Relaxed structures: Mg5S4Te

Films of Mg5S4Te with (11-20) faces were cut to different thicknesses. Each has the bulk's composition, and bare surfaces. Indices refer to the conventional cell of the ordered crystal (R-3m). The in-plane lattice was held at the bulk's, and all atoms relaxed.

The (11-20) surface of Mg5S4Te (R-3m), 3.8 Å film, relaxed in PBEsol (VASP):
20
Lattice="15.5673 0.0003 0 -0.9119 6.4614 0 0 0 14.8836" pbc="T T F"
Te -0.456 3.231 5.926
S 5.998 1.897 6.417
S 8.658 4.565 6.417
S 12.255 0.75 6.469
S 2.401 5.712 6.469
Mg 7.784 0 7.005
Mg 1.544 1.067 6.985
Mg 10.441 2.654 6.988
Mg 4.215 3.808 6.988
Mg 13.112 5.395 6.985
Mg 4.67 0.577 7.896
Mg 13.568 2.164 7.899
Mg 7.328 3.231 7.879
Mg 1.088 4.298 7.899
Mg 9.985 5.885 7.896
S 2.857 2.481 8.415
S 11.799 3.981 8.415
S 9.114 1.334 8.467
S 5.542 5.127 8.467
Te 0 0 8.958

The (11-20) surface of Mg5S4Te (R-3m), 5.7 Å film, relaxed in PBEsol (VASP):
30
Lattice="15.5673 0.0003 0 -0.9119 6.4614 0 0 0 16.7671" pbc="T T F"
Te -0.456 3.231 6.179
Mg 1.763 1.029 6.548
S 6.009 1.898 6.549
S 8.646 4.564 6.549
Mg 12.892 5.433 6.548
S 12.102 0.802 6.56
S 2.553 5.66 6.56
Mg 7.784 0 6.735
Mg 10.397 2.712 6.768
Mg 4.258 3.75 6.768
Te 0 0 8.384
Mg 4.719 0.568 8.384
S 9.076 1.338 8.384
Mg 13.512 2.064 8.384
S 2.854 2.442 8.384
Mg 7.328 3.231 8.384
S 11.802 4.02 8.384
Mg 1.143 4.398 8.384
S 5.579 5.123 8.384
Mg 9.937 5.894 8.384
Mg 7.784 0 10.032
Mg 10.397 2.712 9.999
Mg 4.258 3.75 9.999
S 12.102 0.802 10.207
Mg 1.763 1.029 10.219
S 6.009 1.898 10.218
S 8.646 4.564 10.218
Mg 12.892 5.433 10.219
S 2.553 5.66 10.207
Te -0.456 3.231 10.588

The (11-20) surface of Mg5S4Te (R-3m), 7.5 Å film, relaxed in PBEsol (VASP):
40
Lattice="15.5673 0.0003 0 -0.9119 6.4614 0 0 0 18.6505" pbc="T T F"
Te -0.456 3.231 5.839
S 12.121 0.696 6.474
S 6.024 1.909 6.529
S 8.631 4.553 6.529
S 2.535 5.766 6.474
Mg 1.695 1.153 6.671
Mg 12.96 5.309 6.671
Mg 7.784 0 6.919
Mg 10.382 2.645 6.893
Mg 4.273 3.817 6.893
Mg 13.576 2.07 7.897
Mg 1.08 4.392 7.897
Mg 4.664 0.626 8.182
Mg 7.328 3.231 8.17
Mg 9.991 5.836 8.182
S 2.84 2.541 8.366
S 11.816 3.921 8.366
Te 0 0 8.46
S 9.12 1.305 8.484
S 5.535 5.156 8.484
S 5.991 1.926 10.167
Te -0.456 3.231 10.191
S 8.664 4.536 10.167
S 12.271 0.69 10.284
S 2.384 5.772 10.284
Mg 7.784 0 10.48
Mg 10.447 2.605 10.469
Mg 4.208 3.857 10.469
Mg 1.536 1.161 10.754
Mg 13.12 5.301 10.754
Mg 7.328 3.231 11.731
Mg 4.729 0.586 11.757
Mg 9.926 5.876 11.757
Mg 13.416 2.078 11.979
Mg 1.239 4.384 11.979
S 9.087 1.322 12.121
S 5.568 5.14 12.121
S 2.991 2.535 12.177
S 11.665 3.927 12.177
Te 0 0 12.812
